Relaxed structures: MgH2

In MgH2, every Mg atom was replaced by Ca, Zn or Cd. Each began in the structure of MgH2, and the atoms and the lattice relaxed within its symmetry.

MgH2 (P42/mnm), relaxed in PBEsol+D3(BJ) (GPAW):
{"group": "P4_2/mnm", "cell": {"a": 4.404, "c": 2.983}, "sites": [["H", "4f", 0.1955, 0.8045, 0.5], ["Mg", "2a", 0, 0, 0]]}

ZnH2 (P42/mnm), unstable to distortion according to a learned potential, relaxed in r2SCAN (VASP):
{"group": "P4_2/mnm", "cell": {"a": 4.331, "c": 2.711}, "sites": [["H", "4f", 0.2023, 0.7977, 0.5], ["Zn", "2a", 0, 0, 0]]}

ZnH2 (P42/mnm), unstable to distortion according to a learned potential, relaxed in PBEsol (Quantum ESPRESSO):
{"group": "P4_2/mnm", "cell": {"a": 4.316, "c": 2.696}, "sites": [["H", "4f", 0.2035, 0.7965, 0.5], ["Zn", "2a", 0, 0, 0]]}

CdH2 (P42/mnm), unstable to distortion according to a learned potential, relaxed in r2SCAN (VASP) (doubtful):
{"group": "P4_2/mnm", "cell": {"a": 4.732, "c": 3.124}, "sites": [["Cd", "2a", 0, 0, 0], ["H", "4f", 0.2046, 0.7954, 0.5]]}

CdH2 (P42/mnm), unstable to distortion according to a learned potential, relaxed in PBEsol (Quantum ESPRESSO):
{"group": "P4_2/mnm", "cell": {"a": 4.714, "c": 3.08}, "sites": [["Cd", "2a", 0, 0, 0], ["H", "4f", 0.2051, 0.7949, 0.5]]}

CdH2 (P42/mnm), unstable to distortion according to a learned potential, relaxed in PBEsol+D3(BJ) (GPAW):
{"group": "P4_2/mnm", "cell": {"a": 4.642, "c": 3.043}, "sites": [["Cd", "2a", 0, 0, 0], ["H", "4f", 0.2048, 0.7952, 0.5]]}

ZnH2 (P42/mnm), held on the lattice of MgH2, relaxed in r2SCAN (VASP) (doubtful):
{"group": "P4_2/mnm", "cell": {"a": 4.472, "c": 2.989}, "sites": [["H", "4f", 0.2059, 0.7941, 0.5], ["Zn", "2a", 0, 0, 0]]}

ZnH2 (P42/mnm), held on the lattice of MgH2, relaxed in PBEsol (Quantum ESPRESSO):
{"group": "P4_2/mnm", "cell": {"a": 4.47, "c": 3.006}, "sites": [["H", "4f", 0.2071, 0.7929, 0.5], ["Zn", "2a", 0, 0, 0]]}
